Relaxed structures: ZnCdP4

Shear strain was applied to ZnCdP4 between [010] and [001]. The strain is the decrease of the right angle between them, in hundredths of a radian. Indices refer to the conventional cell of the ordered crystal (Pc). Only the atoms relaxed in the strained cells.

ZnCdP4 (Pc), relaxed in MS1 (VASP):
{"group": "Pc", "cell": {"a": 5.122, "b": 5.264, "c": 9.596, "beta": 91.21}, "sites": [["Cd", "2a", 0.5037, 0.3583, 0.6563], ["P", "2a", 0.1442, 0.471, 0.9908], ["P", "2a", 0.3316, 0.1659, 0.8773], ["P", "2a", 0.6635, 0.0043, 0.9997], ["P", "2a", 0.8527, 0.2962, 0.1251], ["Zn", "2a", 0.9967, 0.1606, 0.3509]]}

ZnCdP4 (Pc), relaxed in PBEsol+D3(BJ) (SIESTA):
{"group": "Pc", "cell": {"a": 5.038, "b": 5.192, "c": 9.469, "beta": 91.24}, "sites": [["Cd", "2a", 0.5036, 0.3634, 0.657], ["P", "2a", 0.1441, 0.4754, 0.9897], ["P", "2a", 0.3303, 0.1639, 0.8736], ["P", "2a", 0.6632, 0.0041, 0.5002], ["P", "2a", 0.8513, 0.2948, 0.1279], ["Zn", "2a", 0.9998, 0.1606, 0.3517]]}

ZnCdP4 (Pc), +1.5% shear strain between [010] and [001], relaxed in r2SCAN (our DFT code):
12
Lattice="-0.0718 -9.5645 0.0071 -5.2627 -0.0394 0 0.0008 0.1119 -5.1108" pbc="T T T"
P -1.194 -4.795 -4.381
P -1.47 -0.011 -4.374
P -4.852 -5.94 -3.413
P -3.077 -1.132 -3.426
Cd -0.652 -8.017 -2.535
Cd -2.083 -3.263 -2.533
P -3.993 -4.776 -1.718
P -3.937 0.005 -1.714
P -2.472 -8.362 -0.752
P -0.265 -3.553 -0.746
Zn -3.14 -6.209 0
Zn -4.797 -1.444 -0.003

ZnCdP4 (Pc), +1.5% shear strain between [010] and [001], relaxed in PBEsol (our DFT code):
12
Lattice="-0.0713 -9.5088 -0.0007 -5.2249 -0.0392 0 0.0008 0.107 -5.0692" pbc="T T T"
Zn -3.117 -6.071 -5.069
P -1.202 -4.77 -4.345
P -1.443 -0.014 -4.335
P -4.813 -5.916 -3.39
P -3.058 -1.137 -3.401
Cd -0.644 -7.972 -2.526
Cd -2.072 -3.247 -2.518
P -3.954 -4.749 -1.703
P -3.919 0.006 -1.697
P -2.442 -8.303 -0.76
P -0.275 -3.521 -0.749
Zn -4.761 -1.441 -0.003

ZnCdP4 (Pc), +1.5% shear strain between [010] and [001], relaxed in PBEsol+D3(BJ) (SIESTA):
12
Lattice="-0.0709 -9.4688 0.0029 -5.1922 -0.039 0 0.0008 0.1085 -5.037" pbc="T T T"
Zn -3.094 -6.05 -5.032
P -1.201 -4.75 -4.312
P -1.425 -0.012 -4.308
P -4.777 -5.902 -3.363
P -3.042 -1.141 -3.381
Cd -0.663 -7.921 -2.502
Cd -2.042 -3.218 -2.495
P -3.989 -9.46 -1.693
P -3.907 -4.725 -1.696
P -2.437 -8.266 -0.754
P -0.267 -3.505 -0.741
Zn -4.731 -1.443 -0.004

ZnCdP4 (Pc), +3% shear strain between [010] and [001], relaxed in r2SCAN (our DFT code):
12
Lattice="-0.1437 -9.5645 0.0071 -5.2627 -0.0788 0.0001 0.0016 0.1119 -5.1108" pbc="T T T"
P -1.228 -4.805 -4.386
P -1.469 -0.021 -4.369
P -4.887 -5.982 -3.408
P -3.077 -1.15 -3.432
Cd -0.723 -8.013 -2.538
Cd -2.117 -3.287 -2.528
P -4.028 -4.806 -1.721
P -3.936 -0.024 -1.712
P -2.543 -8.385 -0.757
P -0.299 -3.55 -0.74
Zn -3.178 -6.23 0.001
Zn -4.801 -1.481 -0.005

ZnCdP4 (Pc), +3% shear strain between [010] and [001], relaxed in PBEsol (our DFT code):
12
Lattice="-0.1426 -9.5088 -0.0007 -5.2249 -0.0784 0 0.0016 0.107 -5.0692" pbc="T T T"
Zn -3.152 -6.09 -5.067
P -1.235 -4.78 -4.348
P -1.442 -0.024 -4.331
P -4.848 -5.959 -3.384
P -3.058 -1.154 -3.408
Cd -0.716 -7.968 -2.53
Cd -2.106 -3.27 -2.512
P -3.99 -4.779 -1.705
P -3.918 -0.023 -1.696
P -2.514 -8.325 -0.766
P -0.309 -3.518 -0.742
Zn -4.764 -1.479 -0.006

ZnCdP4 (Pc), +3% shear strain between [010] and [001], relaxed in PBEsol+D3(BJ) (SIESTA):
12
Lattice="-0.1417 -9.4688 0.0029 -5.1922 -0.0781 0 0.0016 0.1085 -5.037" pbc="T T T"
Zn -3.13 -6.069 -5.028
P -1.233 -4.762 -4.316
P -1.422 -0.021 -4.305
P -4.811 -5.945 -3.356
P -3.039 -1.157 -3.388
Cd -0.734 -7.917 -2.506
Cd -2.079 -3.244 -2.491
P -4.059 -9.49 -1.693
P -3.945 -4.754 -1.697
P -2.508 -8.288 -0.76
P -0.303 -3.501 -0.734
Zn -4.73 -1.482 -0.007

ZnCdP4 (Pc), +4.5% shear strain between [010] and [001], relaxed in r2SCAN (our DFT code):
12
Lattice="-0.2155 -9.5645 0.0071 -5.2627 -0.1183 0.0001 0.0024 0.1119 -5.1108" pbc="T T T"
P -1.262 -4.816 -4.391
P -1.468 -0.03 -4.365
P -4.922 -6.024 -3.402
P -3.077 -1.167 -3.437
Cd -0.793 -8.009 -2.542
Cd -2.152 -3.311 -2.525
P -4.064 -4.836 -1.724
P -3.936 -0.053 -1.709
P -2.614 -8.408 -0.762
P -0.333 -3.546 -0.735
Zn -3.217 -6.251 0.002
Zn -4.805 -1.519 -0.006

ZnCdP4 (Pc), +4.5% shear strain between [010] and [001], relaxed in PBEsol (our DFT code):
12
Lattice="-0.2139 -9.5088 -0.0007 -5.2249 -0.1176 0 0.0024 0.107 -5.0692" pbc="T T T"
Zn -3.189 -6.11 -5.064
P -1.268 -4.791 -4.352
P -1.441 -0.033 -4.327
P -4.883 -6.002 -3.378
P -3.058 -1.171 -3.414
Cd -0.787 -7.964 -2.534
Cd -2.141 -3.295 -2.508
P -4.026 -4.808 -1.708
P -3.918 -0.052 -1.694
P -2.584 -8.348 -0.772
P -0.344 -3.515 -0.737
Zn -4.766 -1.517 -0.008

ZnCdP4 (Pc), +4.5% shear strain between [010] and [001], relaxed in MS1 (VASP):
12
Lattice="-0.2157 -9.5962 -0.0061 -5.2671 -0.1187 -0.0001 0.0024 0.1051 -5.1139" pbc="T T T"
Zn -3.241 -6.207 -5.114
P -1.269 -4.827 -4.396
P -1.461 -0.027 -4.366
P -4.937 -6.025 -3.399
P -3.072 -1.159 -3.439
Cd -0.773 -8.033 -2.559
Cd -2.17 -3.321 -2.533
P -4.134 -9.648 -1.724
P -4.079 -4.857 -1.723
P -2.595 -8.447 -0.779
P -0.346 -3.568 -0.741
Zn -4.802 -1.537 -0.024

ZnCdP4 (Pc), +4.5% shear strain between [010] and [001], relaxed in PBEsol+D3(BJ) (SIESTA):
12
Lattice="-0.2126 -9.4688 0.0029 -5.1922 -0.1171 0 0.0024 0.1085 -5.037" pbc="T T T"
Zn -3.165 -6.088 -5.025
P -1.264 -4.774 -4.319
P -1.42 -0.029 -4.302
P -3.038 -1.174 -3.395
P -4.844 -5.988 -3.348
Cd -0.807 -7.91 -2.51
Cd -2.116 -3.27 -2.487
P -4.131 -9.519 -1.693
P -3.981 -4.783 -1.697
P -2.58 -8.312 -0.767
P -0.339 -3.497 -0.727
Zn -4.731 -1.52 -0.01
